Relaxed structures: Ir5Pt

Films of Ir5Pt were cut with (110) or (101) faces. Each has the bulk's composition, and bare surfaces. Indices refer to the conventional cell of the ordered crystal (P4/mmm). On the cubic axes of the simpler crystal in which Ir and Pt aren't told apart, (110) is of the type {100} and (101) is of the type {331}. The in-plane lattice was held at the bulk's, and all atoms relaxed.

The (110) surface of Ir5Pt (P4/mmm), 7.7 Å film, relaxed in r2SCAN:
24
Lattice="11.6189 0 0 0 3.8548 0 0 0 18.758" pbc="T T F"
Pt 5.809 0 6.489
Ir 1.92 0 6.589
Ir 9.699 0 6.589
Ir 0 1.927 6.589
Ir 3.823 1.927 6.565
Ir 7.796 1.927 6.565
Ir 0 0 8.416
Ir 3.806 0 8.388
Ir 7.813 0 8.388
Ir 1.936 1.927 8.398
Pt 5.809 1.927 8.418
Ir 9.683 1.927 8.398
Pt 5.809 0 10.34
Ir 0 1.927 10.342
Ir 1.936 0 10.36
Ir 9.683 0 10.36
Ir 3.806 1.927 10.37
Ir 7.813 1.927 10.37
Ir 0 0 12.169
Ir 3.823 0 12.193
Ir 7.796 0 12.193
Ir 1.92 1.927 12.169
Ir 9.699 1.927 12.169
Pt 5.809 1.927 12.269

The (110) surface of Ir5Pt (P4/mmm), 7.7 Å film, relaxed in PBEsol:
24
Lattice="11.5712 0 0 0 3.8398 0 0 0 18.758" pbc="T T F"
Pt 5.786 0 6.506
Ir 1.914 0 6.595
Ir 9.657 0 6.595
Ir 0 1.92 6.597
Ir 3.81 1.92 6.573
Ir 7.761 1.92 6.573
Ir 0 0 8.419
Ir 3.796 0 8.394
Ir 7.775 0 8.394
Ir 1.929 1.92 8.405
Pt 5.786 1.92 8.422
Ir 9.643 1.92 8.405
Pt 5.786 0 10.336
Ir 0 1.92 10.339
Ir 1.929 0 10.353
Ir 9.643 0 10.353
Ir 3.796 1.92 10.364
Ir 7.775 1.92 10.364
Ir 0 0 12.161
Ir 3.81 0 12.185
Ir 7.761 0 12.185
Ir 1.914 1.92 12.163
Ir 9.657 1.92 12.163
Pt 5.786 1.92 12.252

The (101) surface of Ir5Pt (P4/mmm), 10.6 Å film, relaxed in r2SCAN:
24
Lattice="11.9344 0 0 0 2.7257 0 0 0 22.6918" pbc="T T F"
Ir 1.487 1.363 6.644
Ir 7.503 0 6.661
Pt 5.33 1.363 7.345
Ir 11.334 0 7.451
Ir 3.15 0 8.126
Ir 9.18 1.363 8.159
Ir 7.001 0 9.195
Ir 0.958 1.363 9.173
Ir 10.65 0 10.046
Pt 4.695 1.363 10.024
Ir 2.46 0 10.892
Ir 8.495 1.363 10.922
Ir 6.366 0 11.8
Ir 0.331 1.363 11.769
Ir 10.11 0 12.646
Pt 4.131 1.363 12.668
Ir 1.825 0 13.497
Ir 7.869 1.363 13.519
Ir 11.581 1.363 14.533
Ir 5.676 0 14.566
Ir 9.427 0 15.241
Pt 3.496 1.363 15.346
Ir 1.323 0 16.03
Ir 7.339 1.363 16.048

The (101) surface of Ir5Pt (P4/mmm), 10.6 Å film, relaxed in PBEsol:
24
Lattice="11.8855 0 0 0 2.7152 0 0 0 22.6918" pbc="T T F"
Ir 7.472 0 6.674
Ir 1.479 1.358 6.656
Pt 5.308 1.358 7.365
Ir 11.284 0 7.461
Ir 3.131 0 8.147
Ir 9.133 1.358 8.182
Ir 6.96 0 9.201
Ir 0.951 1.358 9.184
Ir 10.612 0 10.049
Pt 4.677 1.358 10.028
Ir 2.455 0 10.893
Ir 8.46 1.358 10.919
Ir 6.335 0 11.799
Ir 0.33 1.358 11.773
Ir 10.063 0 12.643
Pt 4.113 1.358 12.664
Ir 1.83 0 13.49
Ir 7.839 1.358 13.508
Ir 5.659 0 14.545
Ir 11.542 1.358 14.51
Ir 9.392 0 15.23
Pt 3.482 1.358 15.327
Ir 1.318 0 16.018
Ir 7.311 1.358 16.035
